Relaxed structures: TaRh

In TaRh, one Ta atom in 16 was replaced by Mo, Sn or Hf. All runs used one cell of 32 atoms, in which the atoms and the lattice relaxed.

Mo substituting for Ta in TaRh (P4/nmm), 1 in 16, relaxed in r2SCAN:
{"group": "I4mm", "cell": {"a": 9.211, "c": 12.035}, "sites": [["Mo", "2a", 0, 0, 0.8068], ["Rh", "2a", 0, 0, 0.0565], ["Rh", "2a", 0, 0, 0.555], ["Rh", "4b", 0, 0.5, 0.0529], ["Rh", "8c", 0.2481, 0.2481, 0.0528], ["Rh", "8d", 0, 0.2463, 0.6965], ["Rh", "8d", 0, 0.2516, 0.197], ["Ta", "2a", 0, 0, 0.2996], ["Ta", "4b", 0, 0.5, 0.2978], ["Ta", "8c", 0.2493, 0.2493, 0.2981], ["Ta", "8d", 0, 0.2488, 0.9496], ["Ta", "8d", 0, 0.25, 0.4512]]}

Mo substituting for Ta in TaRh (P4/nmm), 1 in 16, relaxed in PBEsol:
{"group": "I4mm", "cell": {"a": 9.193, "c": 11.879}, "sites": [["Mo", "2a", 0, 0, 0.8066], ["Rh", "2a", 0, 0, 0.0566], ["Rh", "2a", 0, 0, 0.5564], ["Rh", "4b", 0, 0.5, 0.0542], ["Rh", "8c", 0.2483, 0.2483, 0.0537], ["Rh", "8d", 0, 0.246, 0.6957], ["Rh", "8d", 0, 0.2511, 0.1959], ["Ta", "2a", 0, 0, 0.3], ["Ta", "4b", 0, 0.5, 0.2979], ["Ta", "8c", 0.2493, 0.2493, 0.2984], ["Ta", "8d", 0, 0.2489, 0.9493], ["Ta", "8d", 0, 0.25, 0.451]]}

Sn substituting for Ta in TaRh (P4/nmm), 1 in 16, relaxed in r2SCAN:
{"group": "I4mm", "cell": {"a": 9.26, "c": 12.013}, "sites": [["Rh", "2a", 0, 0, 0.0529], ["Rh", "2a", 0, 0, 0.5534], ["Rh", "4b", 0, 0.5, 0.055], ["Rh", "8c", 0.2481, 0.2481, 0.5524], ["Rh", "8d", 0, 0.2507, 0.1959], ["Rh", "8d", 0, 0.2578, 0.6959], ["Sn", "2a", 0, 0, 0.7994], ["Ta", "2a", 0, 0, 0.2974], ["Ta", "4b", 0, 0.5, 0.3006], ["Ta", "8c", 0.2482, 0.2482, 0.2982], ["Ta", "8d", 0, 0.2497, 0.4507], ["Ta", "8d", 0, 0.2545, 0.9533]]}

Sn substituting for Ta in TaRh (P4/nmm), 1 in 16, relaxed in PBEsol:
{"group": "I4mm", "cell": {"a": 9.237, "c": 11.87}, "sites": [["Rh", "2a", 0, 0, 0.0551], ["Rh", "2a", 0, 0, 0.554], ["Rh", "4b", 0, 0.5, 0.0557], ["Rh", "8c", 0.2483, 0.2483, 0.5533], ["Rh", "8d", 0, 0.2514, 0.1952], ["Rh", "8d", 0, 0.2581, 0.6949], ["Sn", "2a", 0, 0, 0.7982], ["Ta", "2a", 0, 0, 0.2969], ["Ta", "4b", 0, 0.5, 0.3013], ["Ta", "8c", 0.2484, 0.2484, 0.2988], ["Ta", "8d", 0, 0.2496, 0.4505], ["Ta", "8d", 0, 0.2538, 0.9528]]}

Hf substituting for Ta in TaRh (P4/nmm), 1 in 16, relaxed in r2SCAN:
{"group": "I4mm", "cell": {"a": 9.234, "c": 12.091}, "sites": [["Hf", "2a", 0, 0, 0.7939], ["Rh", "2a", 0, 0, 0.0512], ["Rh", "2a", 0, 0, 0.553], ["Rh", "4b", 0, 0.5, 0.0525], ["Rh", "8c", 0.248, 0.248, 0.5534], ["Rh", "8d", 0, 0.2488, 0.1962], ["Rh", "8d", 0, 0.2576, 0.6967], ["Ta", "2a", 0, 0, 0.2991], ["Ta", "4b", 0, 0.5, 0.3014], ["Ta", "8c", 0.2498, 0.2498, 0.2996], ["Ta", "8d", 0, 0.2496, 0.4505], ["Ta", "8d", 0, 0.2513, 0.9523]]}

Hf substituting for Ta in TaRh (P4/nmm), 1 in 16, relaxed in PBEsol:
{"group": "I4mm", "cell": {"a": 9.212, "c": 11.938}, "sites": [["Hf", "2a", 0, 0, 0.7946], ["Rh", "2a", 0, 0, 0.0532], ["Rh", "2a", 0, 0, 0.5533], ["Rh", "4b", 0, 0.5, 0.0533], ["Rh", "8c", 0.2485, 0.2485, 0.5543], ["Rh", "8d", 0, 0.2496, 0.1956], ["Rh", "8d", 0, 0.2569, 0.6956], ["Ta", "2a", 0, 0, 0.299], ["Ta", "4b", 0, 0.5, 0.3017], ["Ta", "8c", 0.25, 0.25, 0.2999], ["Ta", "8d", 0, 0.2497, 0.4502], ["Ta", "8d", 0, 0.2511, 0.952]]}
